Relaxed structures: Sr2HfRuO6

The amount of N in Sr2HfRuO6 was varied, by putting it in place of one O atom (6-fold site) in cells of 20 and 10 atoms. In each cell the atoms and the lattice relaxed.

Sr2HfRuO6 (I4/m), spin-polarized, relaxed in optB88-vdW (VASP):
{"group": "I4/m", "cell": {"a": 5.66, "c": 8.124}, "sites": [["Hf", "2b", 0, 0, 0.5], ["O", "4e", 0, 0, 0.2465], ["O", "8h", 0.2047, 0.7126, 0], ["Ru", "2a", 0, 0, 0], ["Sr", "4d", 0, 0.5, 0.25]]}

Sr2HfRuO6 (I4/m), spin-polarized, relaxed in PW91 (SIESTA):
{"group": "I4/m", "cell": {"a": 5.681, "c": 8.14}, "sites": [["Hf", "2b", 0, 0, 0.5], ["O", "4e", 0, 0, 0.2461], ["O", "8h", 0.2057, 0.7144, 0], ["Ru", "2a", 0, 0, 0], ["Sr", "4d", 0, 0.5, 0.25]]}

N substituting for O (6-fold site) in Sr2HfRuO6 (I4/m), 16.7% N, spin-polarized, relaxed in optB88-vdW (VASP):
10
Lattice="5.6767 0 0 0 5.6767 0 2.8383 2.8383 4.0713" pbc="T T T"
Hf 2.838 2.838 0.04
Ru 5.677 5.677 0.098
N 5.677 5.677 1.918
O 2.838 2.838 2.071
Sr 5.677 2.838 2.054
Sr 2.838 5.677 2.054
O 4.481 4.001 4.048
O 7.353 4.481 4.048
O 4.001 6.872 4.048
O 6.872 7.353 4.048

N substituting for O (6-fold site) in Sr2HfRuO6 (I4/m), 16.7% N, spin-polarized, relaxed in PW91 (SIESTA):
10
Lattice="5.6929 0 0 0 5.6929 0 2.8465 2.8465 4.0894" pbc="T T T"
Hf 2.846 2.846 0.039
Ru 5.693 5.693 0.096
N 5.693 5.693 1.933
O 2.846 2.846 2.075
Sr 5.693 2.846 2.061
Sr 2.846 5.693 2.061
O 4.491 4.008 4.068
O 7.378 4.491 4.068
O 4.008 6.895 4.068
O 6.895 7.378 4.068
